Computed properties of Nb4MgC2As (P-6m2)

Nb4MgC2As was derived from Nb4ZnC2P (P-6m2) by replacing P by As, then replacing Zn by Mg.

The geometry is from r2SCAN (VASP, 520 eV cutoff) under symmetry constraints. Single-point runs followed with RPA@r2SCAN (VASP). Values from PBEsol (VASP) and the machine-learned potential PET-OMAD-S follow a separate relaxation.

Computing times, on virtual CPUs of a shared AMD EPYC server
Method | k-points | One run
r2SCAN (VASP) | 14×14×3 | 4.6 min on 2 CPUs
PBEsol (VASP) | 14×14×3 | 2 min on 1 CPU
RPA@r2SCAN (VASP) | n/a | 90 min on 16 CPUs
PET-OMAD-S | n/a | under 1 s on 1 CPU
One run is the wall time to compute the 8-atom cell from scratch, at fixed geometry with those k-points, plus any analysis of its bands, orbitals and charges, which differs between methods. The RPA's time for a cell covers about twenty starts of its program, on the primitive cell and several k-meshes, which count as one run.

The formation energy's elemental references include diamond-cubic C. The RPA's numerical error is about 5 meV per atom in a crystal with a clear gap and 15 in one without, or at times three times that, so it doesn't resolve smaller differences. The density of states is a broadened average over interpolated bands, and can be 20% or more from the value at the Fermi level itself.

Property | Method and value
Formation energy (eV/atom) | r2SCAN gives −0.585, PBEsol gives −0.549, RPA@r2SCAN gives −0.548, PET-OMAD-S gives −0.530
Volume per atom (Å³) | r2SCAN gives 15.27, PBEsol gives 14.92, PET-OMAD-S gives 14.91
Bulk modulus (GPa) | PET-OMAD-S gives 136
Density of states at E_F (states/eV per atom) | r2SCAN gives 0.35, PBEsol gives 0.37

It has no band gap in r2SCAN, and the states at the Fermi level are mainly Nb d.

At 0 K, PET-OMAD-S finds no imaginary vibration in a supercell of 32 atoms.

The crystal is hexagonal (P-6m2). Its primitive cell in POSCAR format:
Nb4MgC2As
1.0
1.6295 -2.8223 0
1.6295 2.8223 0
0 0 13.2813
C As Mg Nb
2 1 1 4
Direct
0.6667 0.3333 0.2695
0.6667 0.3333 0.7305
0.3333 0.6667 0.5
0 0 0
0 0 0.3613
0 0 0.6387
0.3333 0.6667 0.1875
0.3333 0.6667 0.8125